NbW2Si6 (Fmmm)

The starting structure is that of WSi2 (I4/mmm), with 1/3 of the W replaced by Nb in one ordered arrangement.

Method
We optimised the atoms and lattice with plane-wave PBEsol in GPAW, keeping the symmetry. For comparison we relaxed it with the machine-learned potential PET-OMAD-S.

Computing times, on virtual CPUs of a shared server
Method | k-points | One run
PBEsol (GPAW) | 8×8×8 | 4.5 min on 4 CPUs
PET-OMAD-S | n/a | under 1 s on 1 CPU
One run is the wall time to compute the 9-atom cell from scratch, at fixed geometry with those k-points, plus any analysis of its bands, orbitals and charges, which differs between methods.

The density of states is a broadened average over interpolated bands, and can be 20% or more from the value at the Fermi level itself.

Structure
The crystal is orthorhombic (Fmmm). Its primitive cell in fractional coordinates:
a, b, c = 4.575, 4.575, 7.208 Å; α, β, γ = 99.06°, 80.94°, 59.75°
Si 0.6667 0.0012 0.3345
Si 0.9988 0.3333 0.3345
Si 0.0012 0.6667 0.6655
Si 0.3333 0.9988 0.6655
Si 0.3339 0.3339 0
Si 0.6661 0.6661 0
Nb 0 0 0
W 0.3324 0.6676 0.3351
W 0.6676 0.3324 0.6649

Properties
Formation energy (eV/atom): PBEsol gives −0.488, PET-OMAD-S gives −0.485
Volume per atom (Å³): PBEsol gives 13.74, PET-OMAD-S gives 13.70
Bulk modulus (GPa): PET-OMAD-S gives 196
Density of states at E_F (states/eV per atom): PBEsol gives 0.27

It has no band gap in PBEsol, and the states at the Fermi level are mainly W d and Nb d.

Stability
At 0 K, PET-OMAD-S finds no imaginary vibration in a supercell of 72 atoms.